Relaxed structures: IrCo4

In IrCo4, every Ir atom was replaced by Ru, Rh, Ag or Pt. Each began in the structure of IrCo4, and the atoms and the lattice relaxed within its symmetry.

AgCo4 (I4/m), held on the lattice of IrCo4, spin-polarized, relaxed in PBEsol (VASP):
{"group": "I4/m", "cell": {"a": 5.59, "c": 3.527}, "sites": [["Ag", "2a", 0, 0, 0], ["Co", "8h", 0.0884, 0.6918, 0.5]]}
